Computed properties of ZnGa2STeSe2 (P1)

This crystal was derived from ZnGa2SSe3 (P1) by replacing 33.3% of the Se by Te in an ordered pattern.

Method
The geometry is from r2SCAN (our DFT code, 500 eV cutoff). Single-point runs followed with the hybrid HSE06 (our DFT code). Values from PBEsol (our DFT code) follow a separate relaxation.

Computing times, on virtual CPUs of a shared AMD EPYC server
Method | k-points | One run
r2SCAN (our DFT code) | 5×5×5 | 1.9 min on 1 CPU
PBEsol (our DFT code) | 5×5×5 | 87 s on 1 CPU
mBJ (VASP) | 5×5×5 | not given
MS-B86bl (VASP) | 5×5×5 | not given
B3PW91 (VASP) | 3×3×3 | not given
HSE06 (our DFT code) | 3×3×3 | 63 s on 1 CPU
One run is the wall time to compute the 7-atom cell from scratch, at fixed geometry with those k-points, plus any analysis of its bands, orbitals and charges, which differs between methods.

Spin-orbit coupling is left out of the properties listed below, though the crystal holds Te. The formation energy's elemental references include the S8 molecule.

Properties
Property | r2SCAN | HSE06 | PBEsol
Band gap (eV) | 1.86 | 2.32 | 1.34
Formation energy (eV/atom) | −0.711 | n/a | −0.566
Volume per atom (Å³) | 25.04 | n/a | 24.30
Mean static permittivity | 10.1 | n/a | 11.5
Bulk modulus (GPa) | n/a | n/a | 41
Harmonic-mean electron mass (m_e) | 0.178 | n/a | 0.142

In r2SCAN the gap is direct; the valence edge is mainly Te p and Se p.

Stability
At 0 K, r2SCAN finds no imaginary vibration at the zone centre. Its r2SCAN energy of mixing from ZnGa2SSe3 and ZnGa2STe3 in the P1 structure is +8 meV/atom.

Structure
{"space_group": "P1 (No. 1)", "abc_angstrom": [5.612, 5.638, 6.709], "angles": [113.13, 113.61, 90.61], "sites": [["S", "1a", 0.1265, 0.6347, 0.7608], ["Zn", "1a", 0.0116, 0.9973, 0.0065], ["Ga", "1a", 0.4844, 0.5219, 0.0056], ["Ga", "1a", 0.2302, 0.7425, 0.5026], ["Te", "1a", 0.624, 0.1426, 0.7252], ["Se", "1a", 0.3833, 0.385, 0.2679], ["Se", "1a", 0.8629, 0.8891, 0.2662]]}